Relaxed structures: HfTi4N5

In HfTi4N5, one Hf atom in 4 was replaced by Zr, W or Pb. All runs used one cell of 40 atoms, in which the atoms and the lattice relaxed.

Zr substituting for Hf in HfTi4N5 (R-3m), 1 in 4, relaxed in r2SCAN:
{"group": "R-3m", "cell": {"a": 6.092, "c": 37.132}, "sites": [["Hf", "9e", 0, 0.5, 0], ["N", "3b", 0, 0, 0.5], ["N", "6c", 0, 0, 0.1017], ["N", "6c", 0, 0, 0.2974], ["N", "9d", 0, 0.5, 0.5], ["N", "18h", 0.0003, 0.5002, 0.8983], ["N", "18h", 0.004, 0.502, 0.2969], ["Ti", "6c", 0, 0, 0.1994], ["Ti", "6c", 0, 0, 0.4029], ["Ti", "18h", 0.0004, 0.5002, 0.8006], ["Ti", "18h", 0.0006, 0.5003, 0.5973], ["Zr", "3a", 0, 0, 0]]}

Zr substituting for Hf in HfTi4N5 (R-3m), 1 in 4, relaxed in PBE:
{"group": "R-3m", "cell": {"a": 6.114, "c": 37.264}, "sites": [["Hf", "9e", 0, 0.5, 0], ["N", "3b", 0, 0, 0.5], ["N", "6c", 0, 0, 0.1017], ["N", "6c", 0, 0, 0.2972], ["N", "9d", 0, 0.5, 0.5], ["N", "18h", 0.0004, 0.5002, 0.8983], ["N", "18h", 0.0034, 0.5017, 0.2968], ["Ti", "6c", 0, 0, 0.1993], ["Ti", "6c", 0, 0, 0.4029], ["Ti", "18h", 0.0004, 0.5002, 0.8006], ["Ti", "18h", 0.0007, 0.5003, 0.5973], ["Zr", "3a", 0, 0, 0]]}

W substituting for Hf in HfTi4N5 (R-3m), 1 in 4, relaxed in r2SCAN:
{"group": "R-3m", "cell": {"a": 6.058, "c": 37.166}, "sites": [["Hf", "9e", 0, 0.5, 0], ["N", "3b", 0, 0, 0.5], ["N", "6c", 0, 0, 0.1016], ["N", "6c", 0, 0, 0.2976], ["N", "9d", 0, 0.5, 0.5], ["N", "18h", 0.0008, 0.5004, 0.8987], ["N", "18h", 0.0015, 0.5008, 0.2971], ["Ti", "6c", 0, 0, 0.1992], ["Ti", "6c", 0, 0, 0.4039], ["Ti", "18h", 0.0008, 0.5004, 0.8005], ["Ti", "18h", 0.0057, 0.5029, 0.5981], ["W", "3a", 0, 0, 0]]}

W substituting for Hf in HfTi4N5 (R-3m), 1 in 4, relaxed in PBE:
{"group": "R-3m", "cell": {"a": 6.081, "c": 37.292}, "sites": [["Hf", "9e", 0, 0.5, 0], ["N", "3b", 0, 0, 0.5], ["N", "6c", 0, 0, 0.1017], ["N", "6c", 0, 0, 0.2973], ["N", "9d", 0, 0.5, 0.5], ["N", "18h", 0.0002, 0.5001, 0.7029], ["N", "18h", 0.0005, 0.5003, 0.8987], ["Ti", "6c", 0, 0, 0.1993], ["Ti", "6c", 0, 0, 0.4038], ["Ti", "18h", 0.0005, 0.5003, 0.8005], ["Ti", "18h", 0.0051, 0.5025, 0.598], ["W", "3a", 0, 0, 0]]}

Pb substituting for Hf in HfTi4N5 (R-3m), 1 in 4, relaxed in r2SCAN:
{"group": "R-3m", "cell": {"a": 6.124, "c": 37.517}, "sites": [["Hf", "9e", 0, 0.5, 0], ["N", "3b", 0, 0, 0.5], ["N", "6c", 0, 0, 0.1022], ["N", "6c", 0, 0, 0.2974], ["N", "9d", 0, 0.5, 0.5], ["N", "18h", 0.002, 0.501, 0.8973], ["N", "18h", 0.0225, 0.5113, 0.2943], ["Pb", "3a", 0, 0, 0], ["Ti", "6c", 0, 0, 0.1993], ["Ti", "6c", 0, 0, 0.406], ["Ti", "18h", 0, 0.5, 0.199], ["Ti", "18h", 0.0069, 0.5035, 0.4038]]}

Pb substituting for Hf in HfTi4N5 (R-3m), 1 in 4, relaxed in PBE:
{"group": "R-3m", "cell": {"a": 6.147, "c": 37.671}, "sites": [["Hf", "9e", 0, 0.5, 0], ["N", "3b", 0, 0, 0.5], ["N", "6c", 0, 0, 0.1023], ["N", "6c", 0, 0, 0.2972], ["N", "9d", 0, 0.5, 0.5], ["N", "18h", 0.0022, 0.5011, 0.8972], ["N", "18h", 0.0224, 0.5112, 0.2941], ["Pb", "3a", 0, 0, 0], ["Ti", "6c", 0, 0, 0.1993], ["Ti", "6c", 0, 0, 0.4061], ["Ti", "18h", 0, 0.5, 0.1989], ["Ti", "18h", 0.0068, 0.5034, 0.4038]]}
